Computed properties of TlIn4Br5 (Immm)

TlIn4Br5 was built from TlIn4I5 (Immm) by replacing I by Br.

Structure relaxed by PBEsol in a DFT program. Relaxed separately: the hybrid HSE06, the machine-learned potential PET-MAD-S 1.6 and r2SCAN.

Computing times, on virtual CPUs of a shared Intel Xeon server
Method | k-points | One run
PBEsol | 6×6×6 | 94 s on 2 CPUs
r2SCAN | 6×6×6 | 1.7 min on 2 CPUs
DD-r2SCANH | 3×3×3 | 2.1 min on 2 CPUs
HSE06 | 4×4×4 | 3.3 min on 4 CPUs
PET-MAD-S 1.6 | n/a | 1 s on 1 CPU
One run is the wall time to compute the 10-atom cell from scratch, at fixed geometry with those k-points, plus any analysis of its bands, orbitals and charges, which differs between methods. One run of DD-r2SCANH leaves out the run for its permittivity. Semilocal runs correct the energies, forces and stresses of HSE06 for a coarse k-mesh, and a single run's time leaves them out.

Spin-orbit coupling is left out of the properties listed below, though the crystal holds Tl. The formation energy's elemental references include the Br2 molecule. The HSE06 k-mesh is coarse, which can put its gap about 0.05 eV off.

The crystal is orthorhombic (Immm). Its primitive cell in POSCAR format:
TlIn4Br5
1.0
-4.6027 0 0
0 6.5076 0
2.3013 -3.2538 -11.4949
In Br Tl
4 5 1
Direct
0.7992 0.7992 0.5984
0.2008 0.2008 0.4016
0.5999 0.5999 0.1998
0.4001 0.4001 0.8002
0 0.5 0
0.3985 0.8985 0.7971
0.6015 0.1015 0.2029
0.1994 0.6994 0.3989
0.8006 0.3006 0.6011
0 0 0

Tl has 6 Br at 3.25 to 3.28 Å; In has 6 Br at 3.24 to 3.25 Å.

At 0 K, PBEsol finds a vibration that is very soft or unstable.

Property | PBEsol | HSE06 | PET-MAD-S 1.6 | r2SCAN
Band gap (eV) | 0.95 | 2.06 | n/a | 1.56
Formation energy (eV/atom) | −0.721 | −0.782 | −0.859 | −0.852
Volume per atom (Å³) | 34.43 | 37.77 | 36.23 | 36.58
Long-wavelength refractive index | n/a | n/a | n/a | 2.36

In PBEsol the gap is direct; the valence edge is mainly Br p and In s.